Relaxed structures: NbNiAl2

In NbNiAl2, one Al atom in 16 was replaced by Si or Cd. All runs used one cell of 32 atoms, in which the atoms and the lattice relaxed.

NbNiAl2 (P4/mmm), relaxed in r2SCAN:
{"group": "P4/mmm", "cell": {"a": 2.858, "c": 6.926}, "sites": [["Al", "2h", 0.5, 0.5, 0.2947], ["Nb", "1a", 0, 0, 0], ["Ni", "1b", 0, 0, 0.5]]}

NbNiAl2 (P4/mmm), relaxed in PBEsol:
{"group": "P4/mmm", "cell": {"a": 2.844, "c": 6.919}, "sites": [["Al", "2h", 0.5, 0.5, 0.2932], ["Nb", "1a", 0, 0, 0], ["Ni", "1b", 0, 0, 0.5]]}

NbNiAl2 (P4/mmm), relaxed in r2SCAN+rVV10:
{"group": "P4/mmm", "cell": {"a": 2.852, "c": 6.912}, "sites": [["Al", "2h", 0.5, 0.5, 0.2947], ["Nb", "1a", 0, 0, 0], ["Ni", "1b", 0, 0, 0.5]]}

NbNiAl2 (P4/mmm), relaxed in HSE06:
{"group": "P4/mmm", "cell": {"a": 2.848, "c": 6.954}, "sites": [["Al", "2h", 0.5, 0.5, 0.2941], ["Nb", "1a", 0, 0, 0], ["Ni", "1b", 0, 0, 0.5]]}

Si substituting for Al in NbNiAl2 (P4/mmm), 1 in 16, relaxed in r2SCAN:
{"group": "I4mm", "cell": {"a": 8.075, "c": 13.798}, "sites": [["Al", "2a", 0, 0, 0.3543], ["Al", "2a", 0, 0, 0.6478], ["Al", "2a", 0, 0, 0.853], ["Al", "4b", 0, 0.5, 0.1482], ["Al", "4b", 0, 0.5, 0.3523], ["Al", "8c", 0.2476, 0.2476, 0.6475], ["Al", "8c", 0.2491, 0.2491, 0.353], ["Nb", "8d", 0, 0.2488, 0.0017], ["Nb", "8d", 0, 0.2504, 0.5009], ["Ni", "8d", 0, 0.2425, 0.2454], ["Ni", "8d", 0, 0.25, 0.7509], ["Si", "2a", 0, 0, 0.1464]]}

Si substituting for Al in NbNiAl2 (P4/mmm), 1 in 16, relaxed in PBEsol:
{"group": "I4mm", "cell": {"a": 8.036, "c": 13.788}, "sites": [["Al", "2a", 0, 0, 0.3552], ["Al", "2a", 0, 0, 0.6472], ["Al", "2a", 0, 0, 0.8538], ["Al", "4b", 0, 0.5, 0.1476], ["Al", "4b", 0, 0.5, 0.3529], ["Al", "8c", 0.2476, 0.2476, 0.6468], ["Al", "8c", 0.249, 0.249, 0.3537], ["Nb", "8d", 0, 0.2489, 0.0017], ["Nb", "8d", 0, 0.2504, 0.5009], ["Ni", "8d", 0, 0.2424, 0.2453], ["Ni", "8d", 0, 0.25, 0.7511], ["Si", "2a", 0, 0, 0.1451]]}

Si substituting for Al in NbNiAl2 (P4/mmm), 1 in 16, relaxed in r2SCAN+rVV10:
{"group": "I4mm", "cell": {"a": 8.058, "c": 13.773}, "sites": [["Al", "2a", 0, 0, 0.3543], ["Al", "2a", 0, 0, 0.6477], ["Al", "2a", 0, 0, 0.853], ["Al", "4b", 0, 0.5, 0.1482], ["Al", "4b", 0, 0.5, 0.3523], ["Al", "8c", 0.2477, 0.2477, 0.6475], ["Al", "8c", 0.2491, 0.2491, 0.353], ["Nb", "8d", 0, 0.2488, 0.0017], ["Nb", "8d", 0, 0.2504, 0.5009], ["Ni", "8d", 0, 0.2426, 0.2455], ["Ni", "8d", 0, 0.2499, 0.7509], ["Si", "2a", 0, 0, 0.1463]]}

Si substituting for Al in NbNiAl2 (P4/mmm), 1 in 16, relaxed in HSE06:
{"group": "I4mm", "cell": {"a": 8.051, "c": 13.838}, "sites": [["Al", "2a", 0, 0, 0.3546], ["Al", "2a", 0, 0, 0.6477], ["Al", "2a", 0, 0, 0.8534], ["Al", "4b", 0, 0.5, 0.148], ["Al", "4b", 0, 0.5, 0.3527], ["Al", "8c", 0.2475, 0.2475, 0.6473], ["Al", "8c", 0.2491, 0.2491, 0.3534], ["Nb", "8d", 0, 0.249, 0.0017], ["Nb", "8d", 0, 0.2504, 0.5009], ["Ni", "8d", 0, 0.2422, 0.2448], ["Ni", "8d", 0, 0.2502, 0.7512], ["Si", "2a", 0, 0, 0.1456]]}

Cd substituting for Al in NbNiAl2 (P4/mmm), 1 in 16, relaxed in r2SCAN:
{"group": "I4mm", "cell": {"a": 8.102, "c": 13.951}, "sites": [["Al", "2a", 0, 0, 0.3516], ["Al", "2a", 0, 0, 0.6473], ["Al", "2a", 0, 0, 0.8533], ["Al", "4b", 0, 0.5, 0.1467], ["Al", "4b", 0, 0.5, 0.3531], ["Al", "8c", 0.2491, 0.2491, 0.6476], ["Al", "8c", 0.2495, 0.2495, 0.8525], ["Cd", "2a", 0, 0, 0.1438], ["Nb", "8d", 0, 0.2495, 0.4988], ["Nb", "8d", 0, 0.2533, 0.9973], ["Ni", "8d", 0, 0.2498, 0.7506], ["Ni", "8d", 0, 0.2588, 0.2543]]}

Cd substituting for Al in NbNiAl2 (P4/mmm), 1 in 16, relaxed in PBEsol:
{"group": "I4mm", "cell": {"a": 8.064, "c": 13.925}, "sites": [["Al", "2a", 0, 0, 0.3521], ["Al", "2a", 0, 0, 0.6464], ["Al", "2a", 0, 0, 0.854], ["Al", "4b", 0, 0.5, 0.1459], ["Al", "4b", 0, 0.5, 0.354], ["Al", "8c", 0.2494, 0.2494, 0.8534], ["Al", "8c", 0.2495, 0.2495, 0.6468], ["Cd", "2a", 0, 0, 0.1433], ["Nb", "8d", 0, 0.2494, 0.4989], ["Nb", "8d", 0, 0.2532, 0.9974], ["Ni", "8d", 0, 0.2497, 0.7504], ["Ni", "8d", 0, 0.2587, 0.2543]]}

Cd substituting for Al in NbNiAl2 (P4/mmm), 1 in 16, relaxed in r2SCAN+rVV10:
{"group": "I4mm", "cell": {"a": 8.088, "c": 13.912}, "sites": [["Al", "2a", 0, 0, 0.3516], ["Al", "2a", 0, 0, 0.6473], ["Al", "2a", 0, 0, 0.8533], ["Al", "4b", 0, 0.5, 0.1467], ["Al", "4b", 0, 0.5, 0.3531], ["Al", "8c", 0.2491, 0.2491, 0.6476], ["Al", "8c", 0.2495, 0.2495, 0.8525], ["Cd", "2a", 0, 0, 0.1438], ["Nb", "8d", 0, 0.2495, 0.4989], ["Nb", "8d", 0, 0.2532, 0.9973], ["Ni", "8d", 0, 0.2498, 0.7505], ["Ni", "8d", 0, 0.2586, 0.2542]]}

Cd substituting for Al in NbNiAl2 (P4/mmm), 1 in 16, relaxed in HSE06:
{"group": "I4mm", "cell": {"a": 8.068, "c": 14.027}, "sites": [["Al", "2a", 0, 0, 0.3516], ["Al", "2a", 0, 0, 0.6468], ["Al", "2a", 0, 0, 0.8533], ["Al", "4b", 0, 0.5, 0.1466], ["Al", "4b", 0, 0.5, 0.3532], ["Al", "8c", 0.2493, 0.2493, 0.6474], ["Al", "8c", 0.2493, 0.2493, 0.8526], ["Cd", "2a", 0, 0, 0.1441], ["Nb", "8d", 0, 0.2498, 0.4987], ["Nb", "8d", 0, 0.2533, 0.9971], ["Ni", "8d", 0, 0.2493, 0.7503], ["Ni", "8d", 0, 0.2596, 0.255]]}
